Relaxed structures: Ga2NAs

Hydrostatic pressure was applied to Ga2NAs. The atoms and the lattice relaxed at each pressure.

Ga2NAs (R3m), relaxed in r2SCAN (our DFT code):
{"group": "R3m", "cell": {"a": 3.591, "c": 17.966}, "sites": [["As", "3a", 0, 0, 0.623], ["Ga", "3a", 0, 0, 0.0158], ["Ga", "3a", 0, 0, 0.4871], ["N", "3a", 0, 0, 0.1242]]}

Ga2NAs (R3m), relaxed in SCAN (VASP):
{"group": "R3m", "cell": {"a": 3.589, "c": 18.001}, "sites": [["As", "3a", 0, 0, 0.3771], ["Ga", "3a", 0, 0, 0.513], ["Ga", "3a", 0, 0, 0.9841], ["N", "3a", 0, 0, 0.8758]]}

Ga2NAs (R3m), at 3 GPa, relaxed in r2SCAN (our DFT code):
{"group": "R3m", "cell": {"a": 3.554, "c": 17.835}, "sites": [["As", "3a", 0, 0, 0.3775], ["Ga", "3a", 0, 0, 0.513], ["Ga", "3a", 0, 0, 0.984], ["N", "3a", 0, 0, 0.8754]]}

Ga2NAs (R3m), at 3 GPa, relaxed in PBEsol (our DFT code):
{"group": "R3m", "cell": {"a": 3.537, "c": 17.899}, "sites": [["As", "3a", 0, 0, 0.3781], ["Ga", "3a", 0, 0, 0.5136], ["Ga", "3a", 0, 0, 0.9832], ["N", "3a", 0, 0, 0.8751]]}

Ga2NAs (R3m), at 3 GPa, relaxed in SCAN (VASP):
{"group": "R3m", "cell": {"a": 3.549, "c": 17.86}, "sites": [["As", "3a", 0, 0, 0.3776], ["Ga", "3a", 0, 0, 0.5132], ["Ga", "3a", 0, 0, 0.9839], ["N", "3a", 0, 0, 0.8753]]}

Ga2NAs (R3m), at 3 GPa, relaxed in LDA (CP2K):
{"group": "R3m", "cell": {"a": 3.519, "c": 17.805}, "sites": [["As", "3a", 0, 0, 0.622], ["Ga", "3a", 0, 0, 0.0165], ["Ga", "3a", 0, 0, 0.4866], ["N", "3a", 0, 0, 0.1249]]}

Ga2NAs (R3m), at 6 GPa, relaxed in r2SCAN (our DFT code):
{"group": "R3m", "cell": {"a": 3.521, "c": 17.72}, "sites": [["As", "3a", 0, 0, 0.3779], ["Ga", "3a", 0, 0, 0.5131], ["Ga", "3a", 0, 0, 0.9838], ["N", "3a", 0, 0, 0.8751]]}

Ga2NAs (R3m), at 6 GPa, relaxed in PBEsol (our DFT code):
{"group": "R3m", "cell": {"a": 3.503, "c": 17.782}, "sites": [["As", "3a", 0, 0, 0.3786], ["Ga", "3a", 0, 0, 0.5137], ["Ga", "3a", 0, 0, 0.9831], ["N", "3a", 0, 0, 0.8747]]}

Ga2NAs (R3m), at 6 GPa, relaxed in SCAN (VASP):
{"group": "R3m", "cell": {"a": 3.517, "c": 17.742}, "sites": [["As", "3a", 0, 0, 0.378], ["Ga", "3a", 0, 0, 0.5131], ["Ga", "3a", 0, 0, 0.9838], ["N", "3a", 0, 0, 0.875]]}

Ga2NAs (R3m), at 6 GPa, relaxed in LDA (CP2K):
{"group": "R3m", "cell": {"a": 3.487, "c": 17.692}, "sites": [["As", "3a", 0, 0, 0.3784], ["Ga", "3a", 0, 0, 0.5134], ["Ga", "3a", 0, 0, 0.9834], ["N", "3a", 0, 0, 0.8748]]}

Ga2NAs (R3m), at 12 GPa, relaxed in r2SCAN (our DFT code):
{"group": "R3m", "cell": {"a": 3.465, "c": 17.525}, "sites": [["As", "3a", 0, 0, 0.3786], ["Ga", "3a", 0, 0, 0.5133], ["Ga", "3a", 0, 0, 0.9835], ["N", "3a", 0, 0, 0.8745]]}

Ga2NAs (R3m), at 12 GPa, relaxed in PBEsol (our DFT code):
{"group": "R3m", "cell": {"a": 3.442, "c": 17.597}, "sites": [["As", "3a", 0, 0, 0.3795], ["Ga", "3a", 0, 0, 0.5138], ["Ga", "3a", 0, 0, 0.9826], ["N", "3a", 0, 0, 0.8741]]}

Ga2NAs (R3m), at 12 GPa, relaxed in SCAN (VASP):
{"group": "R3m", "cell": {"a": 3.464, "c": 17.539}, "sites": [["As", "3a", 0, 0, 0.6214], ["Ga", "3a", 0, 0, 0.0163], ["Ga", "3a", 0, 0, 0.4869], ["N", "3a", 0, 0, 0.1255]]}

Ga2NAs (R3m), at 12 GPa, relaxed in LDA (CP2K):
{"group": "R3m", "cell": {"a": 3.43, "c": 17.507}, "sites": [["As", "3a", 0, 0, 0.3792], ["Ga", "3a", 0, 0, 0.5135], ["Ga", "3a", 0, 0, 0.983], ["N", "3a", 0, 0, 0.8743]]}
